Relaxed structures: InS

In InS, every S atom was replaced by Se or Te. Each began in the structure of InS, and the atoms and the lattice relaxed within its symmetry.

InTe (Immm), relaxed in r2SCAN (VASP):
{"group": "Immm", "cell": {"a": 4.402, "b": 4.484, "c": 12.191}, "sites": [["In", "4i", 0, 0, 0.121], ["Te", "4i", 0, 0, 0.3612]]}

InTe (Immm), relaxed in LDA (GPAW):
{"group": "Immm", "cell": {"a": 4.314, "b": 4.364, "c": 11.879}, "sites": [["In", "4i", 0, 0, 0.1206], ["Te", "4i", 0, 0, 0.3632]]}
